Trigonal SrTiI2 from first principles

This crystal was built from SrZrI2 (P-3m1; itself made from LaI by substitution) by replacing Zr by Ti.

Method
PBEsol: plane-wave DFT (VASP), gave the structure
SevenNet-l3i5: machine-learned potential, relaxed for itself

Computing times, on virtual CPUs of a shared server
Method | k-points | One run
PBEsol (VASP) | 12×12×4 | 79 s on 1 CPU
SevenNet-l3i5 | n/a | under 1 s on 1 CPU
One run is the wall time to compute the 4-atom cell from scratch, at fixed geometry with those k-points, plus any analysis of its bands, orbitals and charges, which differs between methods.

A machine-learned potential finds that this structure, once disturbed, distorts and gains at least 80 meV per atom. The density of states is a broadened average over interpolated bands, and can be 20% or more from the value at the Fermi level itself. The formation energy's elemental references include the I2 molecule. The Fermi velocity is from interpolated bands, which at times puts it 10 to 20% too low.

Structure
The crystal is trigonal (P-3m1). Its primitive cell in POSCAR format:
SrTiI2
1.0
3.8121 0 0
-1.9061 3.3014 0
0 0 8.75
Sr Ti I
1 1 2
Direct
0 0 0.5
0 0 0
0.6667 0.3333 0.796
0.3333 0.6667 0.204

Properties
Property | PBEsol | SevenNet-l3i5
Formation energy (eV/atom) | −0.666 | −0.601
Volume per atom (Å³) | 27.53 | 30.44
Bulk modulus (GPa) | n/a | 26
Density of states at E_F (states/eV per atom) | 0.84 | n/a
Mean Fermi velocity (10⁵ m/s) | 2.2 | n/a

It has no band gap in PBEsol, and the states at the Fermi level are mainly Ti d.

Stability
At 0 K, SevenNet-l3i5 finds it unstable, with imaginary vibration in a supercell of 16 atoms (down to 143i cm⁻¹).